Relaxed structures: MnAl6

In MnAl6, every Al atom was replaced by Si or Sn. Each began in the structure of MnAl6, and the atoms and the lattice relaxed within its symmetry.

MnSi6 (Cmcm), unstable to distortion according to a learned potential, relaxed in PBEsol (GPAW):
{"group": "Cmcm", "cell": {"a": 7.566, "b": 5.544, "c": 9.014}, "sites": [["Mn", "4c", 0, 0.078, 0.25], ["Si", "8e", 0.1691, 0, 0], ["Si", "8f", 0, 0.4297, 0.1178], ["Si", "8g", 0.1949, 0.2722, 0.75]]}

MnSn6 (Cmcm), spin-polarized, unstable to distortion according to a learned potential, relaxed in PBEsol (GPAW):
{"group": "Cmcm", "cell": {"a": 8.844, "b": 6.564, "c": 11.575}, "sites": [["Mn", "4c", 0, 0.0562, 0.25], ["Sn", "8e", 0.1719, 0, 0], ["Sn", "8f", 0, 0.3967, 0.1136], ["Sn", "8g", 0.1957, 0.2696, 0.75]]}

MnSi6 (Cmcm), held on the lattice of MnAl6, spin-polarized, relaxed in r2SCAN (VASP):
{"group": "Cmcm", "cell": {"a": 7.476, "b": 6.398, "c": 8.724}, "sites": [["Mn", "4c", 0, 0.0221, 0.25], ["Si", "8e", 0.1839, 0, 0], ["Si", "8f", 0, 0.3746, 0.1102], ["Si", "8g", 0.1795, 0.3225, 0.75]]}

MnSi6 (Cmcm), held on the lattice of MnAl6, spin-polarized, relaxed in PBEsol (GPAW):
{"group": "Cmcm", "cell": {"a": 7.497, "b": 6.426, "c": 8.764}, "sites": [["Mn", "4c", 0, 0.0266, 0.25], ["Si", "8e", 0.1826, 0, 0], ["Si", "8f", 0, 0.3616, 0.1074], ["Si", "8g", 0.1791, 0.3269, 0.75]]}
